Relaxed structures: NiSi

Biaxial strain was applied to NiSi in the (001) plane. Positive strain is tensile. The atoms and the rest of the lattice relaxed, so that the only stress is the imposed one.

NiSi (Pnma), -3% biaxial strain in the (001) plane, relaxed in PBE (VASP):
{"group": "Pnma", "cell": {"a": 4.991, "b": 3.288, "c": 5.792}, "sites": [["Ni", "4c", 0.0082, 0.25, 0.8089], ["Si", "4c", 0.1797, 0.25, 0.4208]]}

NiSi (Pnma), -3% biaxial strain in the (001) plane, other dimensions held, relaxed in PBE (VASP):
{"group": "Pnma", "cell": {"a": 4.991, "b": 3.288, "c": 5.603}, "sites": [["Ni", "4c", 0.0101, 0.25, 0.8125], ["Si", "4c", 0.177, 0.25, 0.417]]}
